Relaxed structures: BaAu2O4

In BaAu2O4, every Ba atom was replaced by Mg, Ca or Sr. Each began in the structure of BaAu2O4, and the atoms and the lattice relaxed within its symmetry.

BaAu2O4 (I41/a), relaxed in r2SCAN:
{"group": "I4_1/a", "origin": 2, "cell": {"a": 6.473, "c": 10.27}, "sites": [["Au", "8c", 0, 0, 0], ["Ba", "4b", 0, 0.25, 0.625], ["O", "16f", 0.1491, 0.0153, 0.8291]]}

BaAu2O4 (I41/a), relaxed in PBEsol:
{"group": "I4_1/a", "origin": 2, "cell": {"a": 6.42, "c": 10.231}, "sites": [["Au", "8c", 0, 0, 0], ["Ba", "4b", 0, 0.25, 0.625], ["O", "16f", 0.1495, 0.017, 0.8288]]}

BaAu2O4 (I41/a), relaxed in r2SCAN+D3(BJ):
{"group": "I4_1/a", "origin": 2, "cell": {"a": 6.435, "c": 10.261}, "sites": [["Au", "8c", 0, 0, 0], ["Ba", "4b", 0, 0.25, 0.625], ["O", "16f", 0.1481, 0.0164, 0.8287]]}

BaAu2O4 (I41/a), relaxed in HISS+SOC:
{"group": "I4_1/a", "origin": 2, "cell": {"a": 6.452, "c": 10.14}, "sites": [["Au", "8c", 0, 0, 0], ["Ba", "4b", 0, 0.25, 0.625], ["O", "16f", 0.1494, 0.0105, 0.8303]]}

MgAu2O4 (I41/a), relaxed in PBEsol:
{"group": "I4_1/a", "origin": 2, "cell": {"a": 5.69, "c": 10.136}, "sites": [["Au", "8c", 0, 0, 0], ["Mg", "4b", 0, 0.25, 0.625], ["O", "16f", 0.183, 0.0615, 0.8336]]}

MgAu2O4 (I41/a), relaxed in r2SCAN+D3(BJ):
{"group": "I4_1/a", "origin": 2, "cell": {"a": 5.673, "c": 10.138}, "sites": [["Au", "8c", 0, 0, 0], ["Mg", "4b", 0, 0.25, 0.625], ["O", "16f", 0.1833, 0.0629, 0.8336]]}

MgAu2O4 (I41/a), relaxed in HISS+SOC:
{"group": "I4_1/a", "origin": 2, "cell": {"a": 5.668, "c": 10.271}, "sites": [["Au", "8c", 0, 0, 0], ["Mg", "4b", 0, 0.25, 0.625], ["O", "16f", 0.191, 0.0506, 0.841]]}

CaAu2O4 (I41/a), relaxed in r2SCAN:
{"group": "I4_1/a", "origin": 2, "cell": {"a": 6.011, "c": 10.07}, "sites": [["Au", "8c", 0, 0, 0], ["Ca", "4b", 0, 0.25, 0.625], ["O", "16f", 0.1564, 0.0445, 0.8256]]}

CaAu2O4 (I41/a), relaxed in r2SCAN+D3(BJ):
{"group": "I4_1/a", "origin": 2, "cell": {"a": 5.978, "c": 10.041}, "sites": [["Au", "8c", 0, 0, 0], ["Ca", "4b", 0, 0.25, 0.625], ["O", "16f", 0.1557, 0.046, 0.8251]]}

CaAu2O4 (I41/a), relaxed in HISS+SOC:
{"group": "I4_1/a", "origin": 2, "cell": {"a": 6.0, "c": 9.998}, "sites": [["Au", "8c", 0, 0, 0], ["Ca", "4b", 0, 0.25, 0.625], ["O", "16f", 0.1561, 0.0378, 0.8276]]}

SrAu2O4 (I41/a), relaxed in r2SCAN:
{"group": "I4_1/a", "origin": 2, "cell": {"a": 6.212, "c": 10.189}, "sites": [["Au", "8c", 0, 0, 0], ["O", "16f", 0.151, 0.0308, 0.8268], ["Sr", "4b", 0, 0.25, 0.625]]}

SrAu2O4 (I41/a), relaxed in r2SCAN+D3(BJ):
{"group": "I4_1/a", "origin": 2, "cell": {"a": 6.176, "c": 10.172}, "sites": [["Au", "8c", 0, 0, 0], ["O", "16f", 0.1502, 0.0322, 0.8265], ["Sr", "4b", 0, 0.25, 0.625]]}

SrAu2O4 (I41/a), relaxed in HISS+SOC:
{"group": "I4_1/a", "origin": 2, "cell": {"a": 6.196, "c": 10.078}, "sites": [["Au", "8c", 0, 0, 0], ["O", "16f", 0.151, 0.0252, 0.8282], ["Sr", "4b", 0, 0.25, 0.625]]}

SrAu2O4 (I41/a), held on the lattice of BaAu2O4, relaxed in r2SCAN:
{"group": "I4_1/a", "origin": 2, "cell": {"a": 6.473, "c": 10.271}, "sites": [["Au", "8c", 0, 0, 0], ["O", "16f", 0.1555, 0.0213, 0.8291], ["Sr", "4b", 0, 0.25, 0.625]]}

SrAu2O4 (I41/a), held on the lattice of BaAu2O4, relaxed in PBEsol:
{"group": "I4_1/a", "origin": 2, "cell": {"a": 6.42, "c": 10.231}, "sites": [["Au", "8c", 0, 0, 0], ["O", "16f", 0.1568, 0.0227, 0.8293], ["Sr", "4b", 0, 0.25, 0.625]]}

SrAu2O4 (I41/a), held on the lattice of BaAu2O4, relaxed in r2SCAN+D3(BJ):
{"group": "I4_1/a", "origin": 2, "cell": {"a": 6.435, "c": 10.261}, "sites": [["Au", "8c", 0, 0, 0], ["O", "16f", 0.155, 0.0227, 0.8288], ["Sr", "4b", 0, 0.25, 0.625]]}

SrAu2O4 (I41/a), held on the lattice of BaAu2O4, relaxed in HISS+SOC:
{"group": "I4_1/a", "origin": 2, "cell": {"a": 6.452, "c": 10.139}, "sites": [["Au", "8c", 0, 0, 0], ["O", "16f", 0.1541, 0.0155, 0.8301], ["Sr", "4b", 0, 0.25, 0.625]]}
